Sr5Rh10Ni4B10 (Fmmm)

The starting structure is that of Sr5Rh14B10 (Fmmm), with the Rh on one of its sites replaced by Ni.

Method
VASP relaxed the atoms and the lattice in PBE, with PBE PAW potentials (B, Ni_pv, Sr_sv, Rh_pv), a 520 eV cutoff, Gaussian smearing of 0.1 eV and 5×5×5 k-points along the computed cell's own vectors. The spins are collinear and spin–orbit coupling is left out, so no moment has an orbital part. An atom's moment is the part within a sphere round it, so the atoms' moments needn't add up to the cell's.

Computing times, on virtual CPUs of a shared Intel Xeon server
Method | k-points | Work | Runs | Total CPU time
PBE (VASP) | 5×5×5 | 1 cell of 29 atoms, relaxed | 5 | 8.7 h
A total includes any relaxation, mostly from another method's geometry, and further runs for band edges, spin states, other properties or references, whose cells and meshes can differ.

The PBE formation energy is against the pure elements, each relaxed by the same method, and has no fitted corrections. In a test on known compounds, such values lay typically 0.05 eV per atom from measured enthalpies, and over 0.18 in one case of ten. It doesn't show whether the crystal is stable against other compounds.

Structure
The crystal is orthorhombic (Fmmm). Its 29-atom cell in fractional coordinates:
a, b, c = 5.553, 5.674, 14.546 Å; α, β, γ = 84.64°, 101°, 119.29°
B 0.9692 0.3385 0.5999
B 0.0308 0.6615 0.4001
B 0.3693 0.3385 0.4001
B 0.6307 0.6615 0.5999
B 0.066 0.3395 0.7926
B 0.934 0.6605 0.2074
B 0.2735 0.3395 0.2074
B 0.7265 0.6605 0.7926
B 0.1643 0.3285 0
B 0.8357 0.6715 0
Ni 0.3481 0.5 0.6963
Ni 0.1519 0.5 0.3037
Ni 0.6519 0.5 0.3037
Ni 0.8481 0.5 0.6963
Sr 0.2873 0 0.5745
Sr 0.7127 0 0.4255
Sr 0.395 0 0.7901
Sr 0.605 0 0.2099
Sr 0.5 0 0
Rh 0.25 0.5 0.5
Rh 0.75 0.5 0.5
Rh 0.4477 0.5 0.8954
Rh 0.0523 0.5 0.1046
Rh 0.5523 0.5 0.1046
Rh 0.9477 0.5 0.8954
Rh 0.1534 0 0.3068
Rh 0.8466 0 0.6932
Rh 0.0519 0 0.1038
Rh 0.9481 0 0.8962

Spin moments in μB, in the same order of atoms:
PBE: 0.00 0.00 0.00 0.00 0.00 0.00 0.00 0.00 0.00 0.00 0.00 0.00 0.00 0.00 0.00 0.00 0.00 0.00 0.00 0.00 0.00 0.00 0.00 0.00 0.00 0.00 0.00 0.00 0.00

Results
Property | Method and value
Net spin moment of the 29-atom cell | PBE gives 0.00 μB
Formation energy | PBE gives −0.437 eV/atom
Volume | PBE gives 13.53 Å³ per atom

In PBE the state given has no atom with a moment of 0.1 μB or more, and no gap or one of under 0.1 eV. Its spins started with sizes of 1.5 μB on Ni. The crystal was first relaxed from a start with parallel spins, and two other patterns of signs were then tried at that geometry. Both ended with much the same moments as the first. An order that wasn't tried may lie lower. The relaxation kept the symmetry of the atoms and their starting spins. Any distortions of under 0.02 Å were then averaged out.